Relaxed structures: RuAl

In RuAl, every Al atom was replaced by Si or Ta. Each began in the structure of RuAl, and the atoms and the lattice relaxed within its symmetry.

RuSi (Pm-3m), held on the lattice of RuAl, relaxed in PBEsol (Quantum ESPRESSO):
{"group": "Pm-3m", "cell": {"a": 2.975}, "sites": [["Ru", "1b", 0.5, 0.5, 0.5], ["Si", "1a", 0, 0, 0]]}
